Computed properties of CoIn3 (P63/mmc)

This crystal was modelled from CuIn3 (C2/m; itself made from In by substitution) by replacing Cu by Ni, then relaxing it anew from a structure of space group P63/mmc, then replacing Ni by Co.

PBEsol: plane-wave DFT, gave the structure
SevenNet-0: machine-learned potential, relaxed for itself
r2SCAN: meta-GGA DFT, relaxed for itself

Computing times, on virtual CPUs of a shared Intel Xeon (Granite Rapids) server
Method | k-points | One run
PBEsol | 5×5×13 | 65 s on 1 CPU
r2SCAN | 5×5×13 | 43 s on 1 CPU
SevenNet-0 | n/a | under 1 s on 1 CPU
One run is the wall time to compute the 8-atom cell from scratch, at fixed geometry with those k-points, plus any analysis of its bands, orbitals and charges, which differs between methods.

A machine-learned potential finds that this structure, once disturbed, distorts and gains at least 135 meV per atom. The density of states is a broadened average over interpolated bands, and can be 20% or more from the value at the Fermi level itself. The properties listed below are for a state with no moment on Co.

data_CoIn3
_symmetry_space_group_name_H-M 'P63/mmc'
_symmetry_Int_Tables_number 194
_cell_length_a 8.602
_cell_length_b 8.602
_cell_length_c 2.871
_cell_angle_alpha 90
_cell_angle_beta 90
_cell_angle_gamma 120
loop_
_atom_site_label
_atom_site_fract_x
_atom_site_fract_y
_atom_site_fract_z
Co1 0.6667 0.3333 0.25
In1 0.1906 0.3812 0.25

At 0 K, PBEsol finds a vibration that is very soft or unstable. In PBEsol it is unstable against its elements.

Property | PBEsol | SevenNet-0 | r2SCAN
Formation energy (eV/atom) | 0.289 | 0.234 | 0.306
Volume per atom (Å³) | 22.99 | 24.20 | 23.60
Bulk modulus (GPa) | 50 | n/a | n/a
Density of states at E_F (states/eV per atom) | 0.76 | n/a | 0.68
Shear modulus (GPa) | 5 | n/a | n/a
Highest phonon at Γ (cm⁻¹) | 227 | 194 | n/a

It has no band gap in PBEsol.

A sample of this composition has been made, with a cell that fits P42/mnm (Pöttgen et al., 1998).